Relaxed structures: HfSe2

Sheets with different numbers of (0001) layers were taken from layered HfSe2, stacked as in the bulk. Each sheet stands free in vacuum, and its atoms and in-plane lattice relaxed.

A sheet of HfSe2 (P-3m1), 1 layer, relaxed in PBE+D3(BJ) (VASP):
3
Lattice="3.7289 0 0 -1.8644 3.2293 0 0 0 16.1699" pbc="T T F"
Se 0 2.153 6.502
Hf 0 0 8.085
Se 1.864 1.076 9.668

A sheet of HfSe2 (P-3m1), 2 layers, relaxed in PBE+D3(BJ) (VASP):
6
Lattice="3.7212 0 0 -1.8606 3.2226 0 0 0 22.2502" pbc="T T F"
Se 0 2.148 6.488
Hf 0 0 8.074
Se 1.861 1.074 9.656
Se 0 2.148 12.594
Hf 0 0 14.177
Se 1.861 1.074 15.763

A sheet of HfSe2 (P-3m1), 3 layers, relaxed in PBE+D3(BJ) (VASP):
9
Lattice="3.7188 0 0 -1.8594 3.2205 0 0 0 28.3306" pbc="T T F"
Se 0 2.147 6.489
Hf 0 0 8.076
Se 1.859 1.074 9.66
Se 0 2.147 12.583
Hf 0 0 14.165
Se 1.859 1.074 15.748
Se 0 2.147 18.671
Hf 0 0 20.254
Se 1.859 1.074 21.841
